Relaxed structures: HfTi7Si8

A uniaxial stress strained HfTi7Si8 along [010]. Positive strain is tensile. Indices refer to the conventional cell of the ordered crystal (Pm). The atoms and the rest of the lattice relaxed, so that the only stress is the imposed one.

HfTi7Si8 (Pm), -1% uniaxial strain along [010], relaxed in r2SCAN:
{"group": "Pm", "cell": {"a": 8.271, "b": 3.615, "c": 8.306, "beta": 105.25}, "sites": [["Hf", "1b", 0.1516, 0.5, 0.9764], ["Si", "1a", 0.1545, 0, 0.2102], ["Si", "1a", 0.307, 0, 0.8387], ["Si", "1a", 0.6546, 0, 0.6978], ["Si", "1a", 0.7987, 0, 0.3441], ["Si", "1b", 0.2005, 0.5, 0.6517], ["Si", "1b", 0.3472, 0.5, 0.3045], ["Si", "1b", 0.6989, 0.5, 0.1554], ["Si", "1b", 0.839, 0.5, 0.7968], ["Ti", "1a", 0.3499, 0, 0.5247], ["Ti", "1a", 0.475, 0, 0.1519], ["Ti", "1a", 0.8469, 0, 0.0241], ["Ti", "1a", 0.9757, 0, 0.6503], ["Ti", "1b", 0.0221, 0.5, 0.35], ["Ti", "1b", 0.5262, 0.5, 0.8473], ["Ti", "1b", 0.6524, 0.5, 0.4759]]}

HfTi7Si8 (Pm), -1% uniaxial strain along [010], relaxed in PBEsol:
{"group": "Pm", "cell": {"a": 8.216, "b": 3.603, "c": 8.253, "beta": 105.11}, "sites": [["Hf", "1b", 0.1522, 0.5, 0.9769], ["Si", "1a", 0.1534, 0, 0.2099], ["Si", "1a", 0.308, 0, 0.8394], ["Si", "1a", 0.6537, 0, 0.6968], ["Si", "1a", 0.7994, 0, 0.345], ["Si", "1b", 0.1997, 0.5, 0.6509], ["Si", "1b", 0.3481, 0.5, 0.3053], ["Si", "1b", 0.6981, 0.5, 0.1545], ["Si", "1b", 0.8397, 0.5, 0.7974], ["Ti", "1a", 0.3493, 0, 0.5244], ["Ti", "1a", 0.4751, 0, 0.1522], ["Ti", "1a", 0.8466, 0, 0.0237], ["Ti", "1a", 0.9761, 0, 0.6508], ["Ti", "1b", 0.0216, 0.5, 0.3498], ["Ti", "1b", 0.5261, 0.5, 0.8466], ["Ti", "1b", 0.6529, 0.5, 0.4762]]}

HfTi7Si8 (Pm), -0.5% uniaxial strain along [010], relaxed in r2SCAN:
{"group": "Pm", "cell": {"a": 8.256, "b": 3.634, "c": 8.292, "beta": 105.16}, "sites": [["Hf", "1b", 0.1518, 0.5, 0.9766], ["Si", "1a", 0.1546, 0, 0.2102], ["Si", "1a", 0.3069, 0, 0.8385], ["Si", "1a", 0.6548, 0, 0.6978], ["Si", "1a", 0.7987, 0, 0.3439], ["Si", "1b", 0.2005, 0.5, 0.6518], ["Si", "1b", 0.347, 0.5, 0.3047], ["Si", "1b", 0.6989, 0.5, 0.1556], ["Si", "1b", 0.8388, 0.5, 0.7968], ["Ti", "1a", 0.3496, 0, 0.5246], ["Ti", "1a", 0.4751, 0, 0.1522], ["Ti", "1a", 0.8466, 0, 0.0239], ["Ti", "1a", 0.9759, 0, 0.6506], ["Ti", "1b", 0.0219, 0.5, 0.3497], ["Ti", "1b", 0.5259, 0.5, 0.847], ["Ti", "1b", 0.6527, 0.5, 0.4761]]}

HfTi7Si8 (Pm), -0.5% uniaxial strain along [010], relaxed in PBEsol:
{"group": "Pm", "cell": {"a": 8.2, "b": 3.622, "c": 8.238, "beta": 105.02}, "sites": [["Hf", "1b", 0.1525, 0.5, 0.9771], ["Si", "1a", 0.1535, 0, 0.2099], ["Si", "1a", 0.308, 0, 0.8393], ["Si", "1a", 0.6539, 0, 0.6968], ["Si", "1a", 0.7994, 0, 0.3449], ["Si", "1b", 0.1998, 0.5, 0.6509], ["Si", "1b", 0.348, 0.5, 0.3054], ["Si", "1b", 0.698, 0.5, 0.1546], ["Si", "1b", 0.8396, 0.5, 0.7974], ["Ti", "1a", 0.3491, 0, 0.5242], ["Ti", "1a", 0.4753, 0, 0.1525], ["Ti", "1a", 0.8463, 0, 0.0235], ["Ti", "1a", 0.9763, 0, 0.6511], ["Ti", "1b", 0.0214, 0.5, 0.3495], ["Ti", "1b", 0.5259, 0.5, 0.8464], ["Ti", "1b", 0.6532, 0.5, 0.4764]]}

HfTi7Si8 (Pm), +0.5% uniaxial strain along [010], relaxed in r2SCAN:
{"group": "Pm", "cell": {"a": 8.227, "b": 3.67, "c": 8.266, "beta": 105.0}, "sites": [["Hf", "1b", 0.1524, 0.5, 0.977], ["Si", "1a", 0.1549, 0, 0.21], ["Si", "1a", 0.3068, 0, 0.8383], ["Si", "1a", 0.6552, 0, 0.6978], ["Si", "1a", 0.7988, 0, 0.3436], ["Si", "1b", 0.2006, 0.5, 0.6519], ["Si", "1b", 0.3468, 0.5, 0.3049], ["Si", "1b", 0.6988, 0.5, 0.1559], ["Si", "1b", 0.8385, 0.5, 0.7968], ["Ti", "1a", 0.3491, 0, 0.5242], ["Ti", "1a", 0.4754, 0, 0.1528], ["Ti", "1a", 0.846, 0, 0.0235], ["Ti", "1a", 0.9764, 0, 0.6511], ["Ti", "1b", 0.0216, 0.5, 0.3491], ["Ti", "1b", 0.5254, 0.5, 0.8464], ["Ti", "1b", 0.6533, 0.5, 0.4765]]}

HfTi7Si8 (Pm), +0.5% uniaxial strain along [010], relaxed in PBEsol:
{"group": "Pm", "cell": {"a": 8.171, "b": 3.658, "c": 8.211, "beta": 104.84}, "sites": [["Hf", "1b", 0.153, 0.5, 0.9776], ["Si", "1a", 0.1537, 0, 0.2097], ["Si", "1a", 0.3078, 0, 0.8391], ["Si", "1a", 0.6543, 0, 0.6969], ["Si", "1a", 0.7995, 0, 0.3446], ["Si", "1b", 0.1998, 0.5, 0.651], ["Si", "1b", 0.3478, 0.5, 0.3056], ["Si", "1b", 0.698, 0.5, 0.1549], ["Si", "1b", 0.8393, 0.5, 0.7974], ["Ti", "1a", 0.3486, 0, 0.5238], ["Ti", "1a", 0.4756, 0, 0.1531], ["Ti", "1a", 0.8458, 0, 0.0231], ["Ti", "1a", 0.9768, 0, 0.6516], ["Ti", "1b", 0.0211, 0.5, 0.349], ["Ti", "1b", 0.5253, 0.5, 0.8459], ["Ti", "1b", 0.6537, 0.5, 0.4768]]}

HfTi7Si8 (Pm), +1% uniaxial strain along [010], relaxed in r2SCAN:
{"group": "Pm", "cell": {"a": 8.214, "b": 3.688, "c": 8.253, "beta": 104.93}, "sites": [["Hf", "1b", 0.1526, 0.5, 0.9772], ["Si", "1a", 0.155, 0, 0.2099], ["Si", "1a", 0.3067, 0, 0.8382], ["Si", "1a", 0.6554, 0, 0.6979], ["Si", "1a", 0.7988, 0, 0.3435], ["Si", "1b", 0.2006, 0.5, 0.652], ["Si", "1b", 0.3467, 0.5, 0.305], ["Si", "1b", 0.6988, 0.5, 0.156], ["Si", "1b", 0.8384, 0.5, 0.7968], ["Ti", "1a", 0.3489, 0, 0.5241], ["Ti", "1a", 0.4755, 0, 0.153], ["Ti", "1a", 0.8457, 0, 0.0234], ["Ti", "1a", 0.9766, 0, 0.6514], ["Ti", "1b", 0.0215, 0.5, 0.3488], ["Ti", "1b", 0.5252, 0.5, 0.8462], ["Ti", "1b", 0.6536, 0.5, 0.4766]]}

HfTi7Si8 (Pm), +1% uniaxial strain along [010], relaxed in PBEsol:
{"group": "Pm", "cell": {"a": 8.157, "b": 3.676, "c": 8.198, "beta": 104.75}, "sites": [["Hf", "1b", 0.1532, 0.5, 0.9778], ["Si", "1a", 0.1537, 0, 0.2096], ["Si", "1a", 0.3077, 0, 0.839], ["Si", "1a", 0.6544, 0, 0.697], ["Si", "1a", 0.7995, 0, 0.3445], ["Si", "1b", 0.1999, 0.5, 0.6511], ["Si", "1b", 0.3477, 0.5, 0.3057], ["Si", "1b", 0.698, 0.5, 0.155], ["Si", "1b", 0.8392, 0.5, 0.7974], ["Ti", "1a", 0.3484, 0, 0.5237], ["Ti", "1a", 0.4757, 0, 0.1533], ["Ti", "1a", 0.8455, 0, 0.0229], ["Ti", "1a", 0.977, 0, 0.6518], ["Ti", "1b", 0.0209, 0.5, 0.3487], ["Ti", "1b", 0.5251, 0.5, 0.8456], ["Ti", "1b", 0.654, 0.5, 0.477]]}

HfTi7Si8 (Pm), +1% uniaxial strain along [010], other dimensions held, relaxed in r2SCAN:
{"group": "Pm", "cell": {"a": 8.241, "b": 3.688, "c": 8.279, "beta": 105.08}, "sites": [["Hf", "1b", 0.1527, 0.5, 0.977], ["Si", "1a", 0.155, 0, 0.2098], ["Si", "1a", 0.3068, 0, 0.8383], ["Si", "1a", 0.6553, 0, 0.6978], ["Si", "1a", 0.7989, 0, 0.3435], ["Si", "1b", 0.2004, 0.5, 0.652], ["Si", "1b", 0.3467, 0.5, 0.305], ["Si", "1b", 0.6987, 0.5, 0.156], ["Si", "1b", 0.8384, 0.5, 0.7969], ["Ti", "1a", 0.3488, 0, 0.5243], ["Ti", "1a", 0.4754, 0, 0.1531], ["Ti", "1a", 0.8458, 0, 0.0235], ["Ti", "1a", 0.9764, 0, 0.6514], ["Ti", "1b", 0.0216, 0.5, 0.3487], ["Ti", "1b", 0.5253, 0.5, 0.8461], ["Ti", "1b", 0.6536, 0.5, 0.4764]]}

HfTi7Si8 (Pm), +1% uniaxial strain along [010], other dimensions held, relaxed in PBEsol:
{"group": "Pm", "cell": {"a": 8.186, "b": 3.676, "c": 8.225, "beta": 104.93}, "sites": [["Hf", "1b", 0.1533, 0.5, 0.9776], ["Si", "1a", 0.1537, 0, 0.2095], ["Si", "1a", 0.3078, 0, 0.8391], ["Si", "1a", 0.6544, 0, 0.6969], ["Si", "1a", 0.7996, 0, 0.3445], ["Si", "1b", 0.1997, 0.5, 0.6511], ["Si", "1b", 0.3477, 0.5, 0.3058], ["Si", "1b", 0.6979, 0.5, 0.1549], ["Si", "1b", 0.8392, 0.5, 0.7975], ["Ti", "1a", 0.3483, 0, 0.5239], ["Ti", "1a", 0.4756, 0, 0.1535], ["Ti", "1a", 0.8455, 0, 0.0231], ["Ti", "1a", 0.9768, 0, 0.6519], ["Ti", "1b", 0.0211, 0.5, 0.3485], ["Ti", "1b", 0.5252, 0.5, 0.8455], ["Ti", "1b", 0.6541, 0.5, 0.4768]]}
